Crystal record: Mn4Rh4Ir3RuSi4 (P-43m)

This crystal was built from MnRhCoSi (F-43m) by replacing 75% of the Co by Ir in an ordered pattern, then replacing Co by Ru.

We optimised the atoms and lattice with plane-wave PBEsol in our DFT code, keeping the symmetry. We then ran the hybrid HSE06 (our DFT code) on the result. For comparison we relaxed it with the machine-learned potential MACE-MPA-0 and r2SCAN (VASP).

Computing times, on virtual CPUs of a shared AMD EPYC server
Method | k-points | One run
PBEsol (our DFT code) | 5×5×5 | 70 s on 1 CPU
r2SCAN (VASP) | 5×5×5 | not given
SCAN+rVV10 (VASP) | 5×5×5 | not given
HSE06 (our DFT code) | 5×5×5 | 97 s on 12 CPUs
HISS (our DFT code) | 5×5×5 | 98 s on 12 CPUs
MACE-MPA-0 | n/a | under 1 s on 1 CPU
PBEsol+DMFT (w2dynamics) | 6×6×6 | not given
One run is the wall time to compute the 16-atom cell from scratch, at fixed geometry with those k-points, plus any analysis of its bands, orbitals and charges, which differs between methods. DMFT's k-points and times are for primitive cells, which can have fewer atoms, and one run covers its bands and all the iterations of its loop.

The formation energy's elemental references include antiferromagnetic fcc Mn. HSE06 tends to make a metal's bands too wide and its moments too large, so a GGA is often nearer to measurement. The density of states is a broadened average over interpolated bands, and can be 20% or more from the value at the Fermi level itself. The spins were started parallel, and another order may lie lower.

The crystal is cubic, P-43m (No. 215), with a = 5.921 Å. Its sites are Si 4e (0.247, 0.247, 0.753); Mn 4e (0.249, 0.249, 0.249); Ir 3c (0, 1/2, 1/2); Ru 1a (0, 0, 0); Rh 3d (0, 0, 1/2), 1b (1/2, 1/2, 1/2).

At 0 K, MACE-MPA-0 finds no imaginary vibration at the zone centre.

Property | Method and value
Formation energy (eV/atom) | PBEsol gives −0.490, MACE-MPA-0 gives −0.520
Spin moment per atom (μB) | PBEsol gives 1.16, HSE06 gives 1.20, r2SCAN gives 1.19
Volume per atom (Å³) | PBEsol gives 12.98, MACE-MPA-0 gives 13.37, r2SCAN gives 13.22
Bulk modulus (GPa) | MACE-MPA-0 gives 231
Density of states within 0.4 eV of E_F (states/eV per atom) | PBEsol gives 0.50, HSE06 gives 0.12, r2SCAN gives 0.23

It has no band gap in PBEsol. It has none in HSE06 or HISS either. Dynamical mean-field theory (PBEsol+DMFT in w2dynamics; U = 6 eV and J = 0.76 eV on Mn d; U = 4.5 eV and J = 0.67 eV on Rh d; U = 4.7 eV and J = 0.62 eV on Ru d) describes the paramagnet at 600 K. Such results depend on U and J. The paramagnet is a bad metal, in which d electrons of Mn scatter too strongly to form quasiparticles, so it has no mass enhancement. It has unscreened d moments of up to 3.8 μB.